Relaxed structures: Y4As3Sb

In Y4As3Sb, every As atom was replaced by P or Bi. Each began in the structure of Y4As3Sb, and the atoms and the lattice relaxed within its symmetry.

Y4As3Sb (Cmmm), relaxed in r2SCAN+SOC (our DFT code):
{"group": "Cmmm", "cell": {"a": 8.39, "b": 11.848, "c": 4.179}, "sites": [["As", "2d", 0, 0, 0.5], ["As", "4e", 0.25, 0.25, 0], ["Sb", "2c", 0, 0.5, 0.5], ["Y", "4g", 0.2392, 0, 0], ["Y", "4j", 0, 0.2448, 0.5]]}

Y4As3Sb (Cmmm), relaxed in OFR2 (VASP):
{"group": "Cmmm", "cell": {"a": 8.309, "b": 11.729, "c": 4.136}, "sites": [["As", "2d", 0, 0, 0.5], ["As", "4e", 0.25, 0.25, 0], ["Sb", "2c", 0, 0.5, 0.5], ["Y", "4g", 0.2391, 0, 0], ["Y", "4j", 0, 0.2447, 0.5]]}

Y4P3Sb (Cmmm), relaxed in r2SCAN+SOC (our DFT code):
{"group": "Cmmm", "cell": {"a": 8.249, "b": 11.639, "c": 4.098}, "sites": [["P", "2d", 0, 0, 0.5], ["P", "4e", 0.25, 0.25, 0], ["Sb", "2c", 0, 0.5, 0.5], ["Y", "4g", 0.2351, 0, 0], ["Y", "4j", 0, 0.2429, 0.5]]}

Y4P3Sb (Cmmm), relaxed in OFR2 (VASP):
{"group": "Cmmm", "cell": {"a": 8.176, "b": 11.529, "c": 4.057}, "sites": [["P", "2d", 0, 0, 0.5], ["P", "4e", 0.25, 0.25, 0], ["Sb", "2c", 0, 0.5, 0.5], ["Y", "4g", 0.235, 0, 0], ["Y", "4j", 0, 0.2428, 0.5]]}

Y4P3Sb (Cmmm), relaxed in HSE06 (our DFT code):
{"group": "Cmmm", "cell": {"a": 8.22, "b": 11.603, "c": 4.091}, "sites": [["P", "2d", 0, 0, 0.5], ["P", "4e", 0.25, 0.25, 0], ["Sb", "2c", 0, 0.5, 0.5], ["Y", "4g", 0.2354, 0, 0], ["Y", "4j", 0, 0.243, 0.5]]}

Y4Bi3Sb (Cmmm), relaxed in PBEsol (our DFT code):
{"group": "Cmmm", "cell": {"a": 8.781, "b": 12.42, "c": 4.386}, "sites": [["Bi", "2d", 0, 0, 0.5], ["Bi", "4e", 0.25, 0.25, 0], ["Sb", "2c", 0, 0.5, 0.5], ["Y", "4g", 0.246, 0.5, 0], ["Y", "4j", 0, 0.252, 0.5]]}

Y4Bi3Sb (Cmmm), relaxed in LDA (VASP):
{"group": "Cmmm", "cell": {"a": 8.715, "b": 12.328, "c": 4.353}, "sites": [["Bi", "2d", 0, 0, 0.5], ["Bi", "4e", 0.25, 0.25, 0], ["Sb", "2c", 0, 0.5, 0.5], ["Y", "4g", 0.2458, 0.5, 0], ["Y", "4j", 0, 0.2521, 0.5]]}

Y4Bi3Sb (Cmmm), relaxed in r2SCAN+SOC (our DFT code):
{"group": "Cmmm", "cell": {"a": 8.887, "b": 12.566, "c": 4.441}, "sites": [["Bi", "2d", 0, 0, 0.5], ["Bi", "4e", 0.25, 0.25, 0], ["Sb", "2c", 0, 0.5, 0.5], ["Y", "4g", 0.2463, 0.5, 0], ["Y", "4j", 0, 0.2519, 0.5]]}

Y4Bi3Sb (Cmmm), relaxed in OFR2 (VASP):
{"group": "Cmmm", "cell": {"a": 8.8, "b": 12.446, "c": 4.397}, "sites": [["Bi", "2d", 0, 0, 0.5], ["Bi", "4e", 0.25, 0.25, 0], ["Sb", "2c", 0, 0.5, 0.5], ["Y", "4g", 0.2466, 0.5, 0], ["Y", "4j", 0, 0.2518, 0.5]]}

Y4Bi3Sb (Cmmm), relaxed in HSE06 (our DFT code):
{"group": "Cmmm", "cell": {"a": 8.877, "b": 12.549, "c": 4.44}, "sites": [["Bi", "2d", 0, 0, 0.5], ["Bi", "4e", 0.25, 0.25, 0], ["Sb", "2c", 0, 0.5, 0.5], ["Y", "4g", 0.2466, 0.5, 0], ["Y", "4j", 0, 0.2517, 0.5]]}

Y4P3Sb (Cmmm), held on the lattice of Y4As3Sb, relaxed in r2SCAN (our DFT code):
{"group": "Cmmm", "cell": {"a": 8.392, "b": 11.849, "c": 4.18}, "sites": [["P", "2d", 0, 0, 0.5], ["P", "4e", 0.25, 0.25, 0], ["Sb", "2c", 0, 0.5, 0.5], ["Y", "4g", 0.2355, 0, 0], ["Y", "4j", 0, 0.2431, 0.5]]}

Y4P3Sb (Cmmm), held on the lattice of Y4As3Sb, relaxed in PBEsol (our DFT code):
{"group": "Cmmm", "cell": {"a": 8.278, "b": 11.692, "c": 4.121}, "sites": [["P", "2d", 0, 0, 0.5], ["P", "4e", 0.25, 0.25, 0], ["Sb", "2c", 0, 0.5, 0.5], ["Y", "4g", 0.2344, 0, 0], ["Y", "4j", 0, 0.2425, 0.5]]}

Y4P3Sb (Cmmm), held on the lattice of Y4As3Sb, relaxed in r2SCAN+SOC (our DFT code):
{"group": "Cmmm", "cell": {"a": 8.39, "b": 11.848, "c": 4.179}, "sites": [["P", "2d", 0, 0, 0.5], ["P", "4e", 0.25, 0.25, 0], ["Sb", "2c", 0, 0.5, 0.5], ["Y", "4g", 0.2355, 0, 0], ["Y", "4j", 0, 0.2431, 0.5]]}

Y4P3Sb (Cmmm), held on the lattice of Y4As3Sb, relaxed in OFR2 (VASP):
{"group": "Cmmm", "cell": {"a": 8.309, "b": 11.729, "c": 4.136}, "sites": [["P", "2d", 0, 0, 0.5], ["P", "4e", 0.25, 0.25, 0], ["Sb", "2c", 0, 0.5, 0.5], ["Y", "4g", 0.2354, 0, 0], ["Y", "4j", 0, 0.243, 0.5]]}

Y4P3Sb (Cmmm), held on the lattice of Y4As3Sb, relaxed in HSE06 (our DFT code):
{"group": "Cmmm", "cell": {"a": 8.369, "b": 11.821, "c": 4.176}, "sites": [["P", "2d", 0, 0, 0.5], ["P", "4e", 0.25, 0.25, 0], ["Sb", "2c", 0, 0.5, 0.5], ["Y", "4g", 0.2357, 0, 0], ["Y", "4j", 0, 0.2431, 0.5]]}
